Ta2Nb2Pt (Cm)

This crystal was modelled from Ta4Pt (I4/m) by replacing 50% of the Ta by Nb in an ordered pattern.

How was it computed?
r2SCAN: meta-GGA DFT (our DFT code), gave the structure
HSE06: hybrid DFT (our DFT code), relaxed for itself
PBEsol: plane-wave DFT (our DFT code), relaxed for itself
PET-OMat-S: machine-learned potential, relaxed for itself

Computing times, on virtual CPUs of a shared AMD EPYC server
Method | k-points | One run
r2SCAN (our DFT code) | 12×12×12 | 2.9 min on 2 CPUs
PBEsol (our DFT code) | 12×12×12 | 3.5 min on 1 CPU
OFR2 (VASP) | 12×12×12 | not given
r2SCAN+SOC (our DFT code) | 12×12×12 | 2.4 min on 4 CPUs
HSE12s (our DFT code) | 10×10×10 | 1.7 min on 8 CPUs
HSE06 (our DFT code) | 10×10×10 | 94 s on 8 CPUs
PET-OMat-S | n/a | under 1 s on 1 CPU
One run is the wall time to compute the 5-atom cell from scratch, at fixed geometry with those k-points, plus any analysis of its bands, orbitals and charges, which differs between methods.

HSE06 tends to make a metal's bands too wide and its moments too large, so a GGA is often nearer to measurement. The density of states is a broadened average over interpolated bands, and can be 20% or more from the value at the Fermi level itself.

What does the calculation predict?
Property | r2SCAN | HSE06 | PBEsol | PET-OMat-S
Formation energy (eV/atom) | −0.300 | −0.343 | −0.273 | −0.257
Volume per atom (Å³) | 17.38 | 17.29 | 17.02 | 17.68
Bulk modulus (GPa) | n/a | n/a | 219 | 197
Density of states within 0.4 eV of E_F (states/eV per atom) | 0.76 | 0.62 | 0.80 | n/a
Shear modulus (GPa) | n/a | n/a | 79 | 63
Debye temperature from elasticity (K) | n/a | n/a | 304 | 273

It has no band gap in r2SCAN, and the states at the Fermi level are mainly Nb d and Ta d. It has none in HSE12s or HSE06 either.

What is known of its stability?
At 0 K, r2SCAN finds no imaginary vibration at the zone centre, though PET-OMat-S finds it unstable, with imaginary vibration in a supercell of 40 atoms (down to 25i cm⁻¹).

Where are the atoms?
The crystal is monoclinic (Cm). Its primitive cell in extended XYZ format, in Å:
5
Lattice="-3.5708 3.5746 1.7003 3.5708 -3.5746 1.7003 3.5746 3.5784 -1.7003" pbc="T T T"
Ta 2.826 1.426 0
Ta 1.424 4.312 0
Nb 0.727 2.175 1.7
Nb 2.174 -0.741 1.7
Pt 3.572 3.563 1.7